Cubic Er4NiGa12 from first principles

The starting structure is Materials Project mp-1106190.

VASP relaxed the atoms and the lattice in PBE, with PBE PAW potentials (Ni_pv, Ga_d, Er_3), a 520 eV cutoff, Gaussian smearing of 0.1 eV and 5×5×5 k-points along the computed cell's own vectors. The spins are collinear and spin–orbit coupling is left out, so no moment has an orbital part. An atom's moment is the part within a sphere round it, so the atoms' moments needn't add up to the cell's.

Computing times, on virtual CPUs of a shared server
Method | k-points | Work | Runs | Total CPU time
PBE (VASP) | 5×5×5 | 1 cell of 17 atoms, relaxed | 2 | 30 min
A total includes any relaxation, mostly from another method's geometry, and further runs for band edges, spin states, other properties or references, whose cells and meshes can differ.

The 4f electrons of Er are frozen in the core, as in Er³⁺, so no computed moment includes theirs. By Hund's rules the free ion has 9 μB, from spin and orbit together, and a crystal's field can lower that. The PBE formation energy is against the pure elements, each relaxed by the same method, and has no fitted corrections. In a test on known compounds, such values lay typically 0.05 eV per atom from measured enthalpies, and over 0.18 in one case of ten. It doesn't show whether the crystal is stable against other compounds.

The crystal is cubic, Im-3m (No. 229), with a = 8.551 Å. These and the sites are of the conventional cell, and the computed one has 17 atoms.

Element | Site | Position | Spin moment in PBE, without the 4f electrons of Er (μB)
Ni | 2a | 0, 0, 0 | 0.00
Ga | 12d | 0, 1/4, 1/2 | 0.00
Ga | 12e | 0, 0, 0.2866 | 0.00
Er | 8c | 1/4, 1/4, 1/4 | 0.00

Property | Method and value
Net spin moment of the 17-atom cell, without the 4f electrons of Er | PBE gives 0.00 μB
Formation energy | PBE gives −0.546 eV/atom
Volume | PBE gives 18.39 Å³ per atom

In PBE the state given has no atom with a moment of 0.1 μB or more, and no gap or one of under 0.1 eV. Its spins started with sizes of 1.5 μB on Ni. The crystal was relaxed from a start with parallel spins. No antiparallel start was tried, and one might keep its moments. The relaxation kept the symmetry of the atoms and their starting spins. Any distortions of under 0.02 Å were then averaged out.